Crystal record: Rb2KMnF7 (P4/mbm)

The starting structure is that of K3ReF6Cl (P4/mbm), with Re replaced by Mn, Cl replaced by F, and the K on one of its sites replaced by Rb.

VASP relaxed the atoms and the lattice in PBE+U, with PBE PAW potentials (F, K_sv, Mn_pv, Rb_sv), a 520 eV cutoff, Gaussian smearing of 0.05 eV, U = 3.9 eV on Mn d and 3×3×4 k-points along the computed cell's own vectors. r2SCAN was run once at that geometry, with no U, from the same starting spins. The spins are collinear and spin–orbit coupling is left out, so no moment has an orbital part. An atom's moment is the part within a sphere round it, so the atoms' moments needn't add up to the cell's. In a test, such moments on V to Ni lay typically 0.2 to 0.4 μB from measured ordered moments. In a test, a search of spin orders like the one below ended with antiparallel spins for three in four known antiferromagnets, and with parallel ones for seven in eight ferromagnets.

Computing times, on virtual CPUs of a shared server
Method | k-points | Work | Runs | Total CPU time
PBE+U (VASP) | 3×3×4 | 1 cell of 22 atoms, relaxed | 3 | 75 min
r2SCAN (VASP) | 3×3×4 | 1 cell of 22 atoms, fixed geometry | 1 | 74 min
A total includes any relaxation, mostly from another method's geometry, and further runs for band edges, spin states, other properties or references, whose cells and meshes can differ.

A machine-learned potential finds that the relaxed structure, once disturbed, distorts and gains about 11 meV per atom or more. The PBE+U formation energy is against the pure elements, each relaxed by the same method but with no U on Mn. It includes the fitted corrections of Wang et al. (2021) that the Materials Project uses: −0.462 eV for each F and −1.668 eV for each Mn. In a test on known compounds, such values lay typically 0.05 eV per atom from measured enthalpies, and over 0.18 in one case of ten. It doesn't show whether the crystal is stable against other compounds.

Net spin moment of the 22-atom cell: PBE+U gives 6.00 μB, r2SCAN gives 6.00 μB
Formation energy: PBE+U gives −2.898 eV/atom
Volume: PBE+U gives 17.97 Å³ per atom

In PBE+U the state given has parallel spins, and a gap at the computed k-points. Its spins started with sizes of 5 μB on Mn. The crystal was first relaxed from a start with parallel spins, and one other pattern of signs was then tried at that geometry. The first state is the one given. The other had antiparallel spins that cancel, and lay within 1 meV per atom of Mn of it, above or below. So small a difference leaves the true order open. The relaxation kept the symmetry of the atoms and their starting spins. Any distortions of under 0.02 Å were then averaged out.

The crystal is tetragonal (P4/mbm). Its 22-atom cell in fractional coordinates:
a, b, c = 8.144, 8.144, 5.959 Å; α, β, γ = 90°, 90°, 90°
F 0.8885 0.3885 0.2215
F 0.6115 0.8885 0.7785
F 0.1601 0.3399 0
F 0.8885 0.3885 0.7785
F 0.3885 0.1115 0.7785
F 0.8399 0.6601 0
F 0.1115 0.6115 0.2215
F 0.6601 0.1601 0
F 0.6115 0.8885 0.2215
F 0.3885 0.1115 0.2215
F 0.1115 0.6115 0.7785
F 0.3399 0.8399 0
F 0.5 0.5 0.5
F 0 0 0.5
K 0.5 0.5 0
K 0 0 0
Mn 0.5 0 0
Mn 0 0.5 0
Rb 0.6914 0.1914 0.5
Rb 0.8086 0.6914 0.5
Rb 0.1914 0.3086 0.5
Rb 0.3086 0.8086 0.5

Spin moments in μB, in the same order of atoms:
PBE+U: 0.00 0.00 0.00 0.00 0.00 0.00 0.00 0.00 0.00 0.00 0.00 0.00 0.00 0.00 0.00 0.00 2.97 2.97 0.00 0.00 0.00 0.00
r2SCAN: 0.02 0.02 0.02 0.02 0.02 0.02 0.02 0.02 0.02 0.02 0.02 0.02 0.00 0.00 0.00 0.00 2.82 2.82 0.00 0.00 0.00 0.00